Relaxed structures: CsPS3

In CsPS3, a fraction x of the P atoms was replaced by As. Every composition used one cell of 10 atoms with 2 of these sites, and the atoms and the lattice relaxed.

CsPS3 (Immm), relaxed in HSE06 (VASP):
{"group": "Immm", "cell": {"a": 7.321, "b": 9.339, "c": 9.661}, "sites": [["Cs", "4g", 0, 0.2582, 0], ["P", "4i", 0, 0, 0.3471], ["S", "4h", 0, 0.1649, 0.5], ["S", "8m", 0.23, 0, 0.2426]]}

CsPS3 (Immm), relaxed in PBEsol (GPAW):
{"group": "Immm", "cell": {"a": 7.094, "b": 8.833, "c": 9.447}, "sites": [["Cs", "4g", 0, 0.2626, 0], ["P", "4i", 0, 0, 0.3431], ["S", "4h", 0, 0.1773, 0.5], ["S", "8m", 0.2401, 0, 0.2358]]}

CsPS3 (Immm), relaxed in MS2 (VASP):
{"group": "Immm", "cell": {"a": 7.294, "b": 9.157, "c": 9.64}, "sites": [["Cs", "4g", 0, 0.2602, 0], ["P", "4i", 0, 0, 0.3465], ["S", "4h", 0, 0.1679, 0.5], ["S", "8m", 0.2313, 0, 0.2414]]}

CsPS3 (Immm), relaxed in MS1 (VASP):
{"group": "Immm", "cell": {"a": 7.395, "b": 9.371, "c": 9.755}, "sites": [["Cs", "4g", 0, 0.2583, 0], ["P", "4i", 0, 0, 0.3478], ["S", "4h", 0, 0.1642, 0.5], ["S", "8m", 0.2282, 0, 0.2436]]}

CsPS3 (Immm), relaxed in WC (SIESTA):
{"group": "Immm", "cell": {"a": 6.977, "b": 8.625, "c": 9.289}, "sites": [["Cs", "4g", 0, 0.2664, 0], ["P", "4i", 0, 0, 0.3392], ["S", "4h", 0, 0.1829, 0.5], ["S", "8m", 0.2461, 0, 0.2296]]}

Cs2AsPS6 (Imm2), relaxed in PBEsol (GPAW):
{"group": "Imm2", "cell": {"a": 7.125, "b": 8.77, "c": 9.585}, "sites": [["As", "2a", 0, 0, 0.34], ["Cs", "4d", 0, 0.2623, 0.9979], ["P", "2a", 0, 0, 0.6591], ["S", "4c", 0.2394, 0, 0.7648], ["S", "4c", 0.2448, 0.5, 0.7287], ["S", "4d", 0, 0.1838, 0.509]]}

Cs2AsPS6 (Imm2), relaxed in r2SCAN (VASP):
{"group": "Imm2", "cell": {"a": 7.289, "b": 9.032, "c": 9.722}, "sites": [["As", "2a", 0, 0, 0.3419], ["Cs", "4d", 0, 0.262, 0.9982], ["P", "2a", 0, 0, 0.6572], ["S", "4c", 0.2322, 0, 0.7608], ["S", "4c", 0.2474, 0, 0.2329], ["S", "4d", 0, 0.177, 0.5087]]}

Cs2AsPS6 (Imm2), relaxed in MS2 (VASP):
{"group": "Imm2", "cell": {"a": 7.335, "b": 9.137, "c": 9.77}, "sites": [["As", "2a", 0, 0, 0.343], ["Cs", "4d", 0, 0.2599, 0.998], ["P", "2a", 0, 0, 0.6556], ["S", "4c", 0.2303, 0, 0.7595], ["S", "4c", 0.2465, 0, 0.2341], ["S", "4d", 0, 0.1736, 0.5091]]}

Cs2AsPS6 (Imm2), relaxed in MS1 (VASP):
{"group": "Imm2", "cell": {"a": 7.438, "b": 9.387, "c": 9.884}, "sites": [["As", "2a", 0, 0, 0.3441], ["Cs", "4d", 0, 0.258, 0.9976], ["P", "2a", 0, 0, 0.6547], ["S", "4c", 0.2272, 0, 0.7576], ["S", "4c", 0.2433, 0, 0.236], ["S", "4d", 0, 0.1692, 0.5094]]}

Cs2AsPS6 (Imm2), relaxed in WC (SIESTA):
{"group": "Imm2", "cell": {"a": 7.021, "b": 8.532, "c": 9.464}, "sites": [["As", "2a", 0, 0, 0.3362], ["Cs", "4d", 0, 0.2657, 0.9978], ["P", "2a", 0, 0, 0.6627], ["S", "4c", 0.2375, 0.5, 0.7222], ["S", "4c", 0.2451, 0, 0.7702], ["S", "4d", 0, 0.1911, 0.5103]]}

CsAsS3 (Immm), relaxed in PBEsol (GPAW):
{"group": "Immm", "cell": {"a": 7.151, "b": 8.703, "c": 9.716}, "sites": [["As", "4i", 0, 0, 0.3381], ["Cs", "4g", 0, 0.2621, 0], ["S", "4h", 0, 0.1914, 0.5], ["S", "8m", 0.2455, 0.5, 0.2718]]}

CsAsS3 (Immm), relaxed in r2SCAN (VASP):
{"group": "Immm", "cell": {"a": 7.326, "b": 8.991, "c": 9.857}, "sites": [["As", "4i", 0, 0, 0.3401], ["Cs", "4g", 0, 0.2615, 0], ["S", "4h", 0, 0.1837, 0.5], ["S", "8m", 0.2463, 0, 0.2325]]}

CsAsS3 (Immm), relaxed in MS1 (VASP):
{"group": "Immm", "cell": {"a": 7.477, "b": 9.381, "c": 10.016}, "sites": [["As", "4i", 0, 0, 0.3421], ["Cs", "4g", 0, 0.2576, 0], ["S", "4h", 0, 0.1754, 0.5], ["S", "8m", 0.2422, 0, 0.2353]]}
